Relaxed structures: V2IrTe6

Films of V2IrTe6 with (010) faces were cut to different thicknesses. Each has the bulk's composition, and bare surfaces. Indices refer to the conventional cell of the ordered crystal (C2/m). The in-plane lattice was held at the bulk's, and all atoms relaxed.

The (010) surface of V2IrTe6 (C2/m), 4.0 Å film, spin-polarized, relaxed in PBEsol:
18
Lattice="5.6051 0 0 -0.0713 19.1057 0 0 0 14.9759" pbc="T T F"
Te 4.042 4.786 5.932
Te 1.492 14.32 5.932
Te 1.265 1.714 6.129
Te 1.235 7.839 6.138
Te 4.298 11.267 6.138
Te 4.268 17.392 6.129
Ir 0 0 7.485
V 2.796 3.215 7.487
V 2.774 6.338 7.489
Ir -0.036 9.553 7.491
V 2.76 12.768 7.489
V 2.738 15.89 7.487
Te 4.334 1.714 8.838
Te 4.304 7.839 8.847
Te 1.23 11.267 8.847
Te 1.2 17.392 8.838
Te 1.527 4.767 9.044
Te 4.006 14.339 9.044

The (010) surface of V2IrTe6 (C2/m), 4.0 Å film, spin-polarized, relaxed in r2SCAN:
18
Lattice="5.6437 -0.0077 0 -0.098 19.7285 0 0 0 14.9759" pbc="T T F"
Te 3.985 4.936 5.887
Te 1.56 14.785 5.887
Te 1.27 1.72 6.127
Te 1.229 8.14 6.136
Te 4.316 11.581 6.136
Te 4.276 18.001 6.127
Ir 0 0 7.489
V 2.811 3.304 7.49
V 2.783 6.553 7.486
Ir -0.049 9.864 7.486
V 2.762 13.168 7.486
V 2.734 16.417 7.49
Te 4.365 1.717 8.84
Te 4.325 8.137 8.849
Te 1.221 11.584 8.849
Te 1.18 18.004 8.84
Te 1.609 4.921 9.089
Te 3.936 14.8 9.089

The (010) surface of V2IrTe6 (C2/m), 5.9 Å film, spin-polarized, relaxed in PBEsol:
27
Lattice="5.6051 0 0 -0.0713 19.1057 0 0 0 16.9519" pbc="T T F"
Te 3.848 5.317 6.412
Te 1.204 7.411 6.428
Te 4.33 11.695 6.428
Te 1.685 13.788 6.412
Te 1.53 1.036 6.529
Te 4.004 18.069 6.529
Ir -0.036 9.553 6.889
V 2.444 3.338 7.347
V 3.09 15.768 7.347
Ir 0 0 8.476
Te 4.351 2.199 8.476
Te 0.508 4.627 8.476
V 2.506 6.212 8.476
Te 3.887 8.54 8.476
Te 1.647 10.565 8.476
V 3.027 12.894 8.476
Te 5.026 14.478 8.476
Te 1.183 16.906 8.476
V 2.444 3.338 9.605
V 3.09 15.768 9.605
Ir -0.036 9.553 10.063
Te 1.53 1.036 10.423
Te 4.004 18.069 10.423
Te 3.848 5.317 10.539
Te 1.204 7.411 10.524
Te 4.33 11.695 10.524
Te 1.685 13.788 10.539

The (010) surface of V2IrTe6 (C2/m), 5.9 Å film, spin-polarized, relaxed in r2SCAN:
27
Lattice="5.6437 -0.0077 0 -0.098 19.7285 0 0 0 16.9519" pbc="T T F"
Te 3.715 5.396 6.296
Te 1.831 14.325 6.296
Te 1.213 7.705 6.359
Te 4.332 12.016 6.359
Te 1.606 0.963 6.507
Te 3.94 18.758 6.507
Ir -0.049 9.864 6.814
V 2.499 3.38 7.294
V 3.047 16.341 7.294
Ir 0 0 8.476
Te 4.403 2.236 8.476
Te 0.576 4.575 8.476
V 2.537 6.503 8.476
Te 3.97 8.895 8.476
Te 1.575 10.826 8.476
V 3.009 13.218 8.476
Te 4.97 15.146 8.476
Te 1.143 17.485 8.476
V 2.499 3.38 9.658
V 3.047 16.341 9.658
Ir -0.049 9.864 10.138
Te 1.606 0.963 10.444
Te 3.94 18.758 10.444
Te 1.213 7.705 10.593
Te 4.332 12.016 10.593
Te 3.715 5.396 10.656
Te 1.831 14.325 10.656

The (010) surface of V2IrTe6 (C2/m), 7.9 Å film, spin-polarized, relaxed in PBEsol:
36
Lattice="5.6051 0 0 -0.0713 19.1057 0 0 0 18.9278" pbc="T T F"
Te 1.325 7.475 6.186
Te 4.209 11.631 6.186
Te 4.308 5.185 6.278
Te 1.226 13.921 6.278
Te 1.613 0.85 6.696
Ir -0.036 9.553 6.654
Te 3.921 18.255 6.696
V 2.871 3.179 6.986
V 2.662 15.926 6.986
V 2.723 6.234 8.006
V 2.811 12.872 8.006
Te 3.962 8.607 8.318
Te 1.572 10.498 8.318
Ir 0 0 8.701
Te 1.303 4.055 8.741
Te 4.231 15.051 8.741
Te 4.322 2.266 8.88
Te 1.212 16.839 8.88
Te 1.247 7.287 10.047
Te 4.286 11.819 10.047
Te 4.267 5.498 10.187
Ir -0.036 9.553 10.227
Te 1.267 13.608 10.187
Te 1.608 0.946 10.61
Te 3.926 18.16 10.61
V 2.847 3.319 10.922
V 2.687 15.787 10.922
V 2.698 6.373 11.942
V 2.836 12.732 11.942
Te 3.957 8.702 12.232
Te 1.577 10.403 12.232
Ir 0 0 12.274
Te 1.262 4.368 12.65
Te 4.272 14.738 12.65
Te 4.244 2.078 12.742
Te 1.289 17.027 12.742

The (010) surface of V2IrTe6 (C2/m), 7.9 Å film, spin-polarized, relaxed in r2SCAN (doubtful):
36
Lattice="5.6437 -0.0077 0 -0.098 19.7285 0 0 0 18.9278" pbc="T T F"
Te 4.137 5.325 6.101
Te 1.339 7.83 6.057
Te 4.206 11.891 6.057
Te 1.409 14.396 6.101
Te 1.639 0.794 6.58
Te 3.906 18.927 6.58
Ir -0.049 9.864 6.668
V 2.847 3.231 6.92
V 2.699 16.49 6.92
V 2.715 6.503 7.998
V 2.831 13.217 7.998
Te 4.002 8.952 8.372
Te 1.544 10.769 8.372
Ir 0 0 8.611
Te 4.409 2.32 8.806
Te 1.342 4.192 8.751
Te 4.204 15.529 8.751
Te 1.136 17.4 8.806
Te 1.185 7.536 10.121
Te 4.36 12.185 10.121
Te 4.253 5.665 10.177
Te 1.293 14.056 10.177
Ir -0.049 9.864 10.316
Te 1.593 0.904 10.555
Te 3.953 18.816 10.555
V 2.88 3.353 10.93
V 2.666 16.368 10.93
V 2.748 6.626 12.008
V 2.798 13.095 12.008
Ir 0 0 12.26
Te 3.955 9.063 12.347
Te 1.59 10.658 12.347
Te 1.458 4.532 12.827
Te 4.088 15.189 12.827
Te 4.255 2.027 12.871
Te 1.29 17.694 12.871
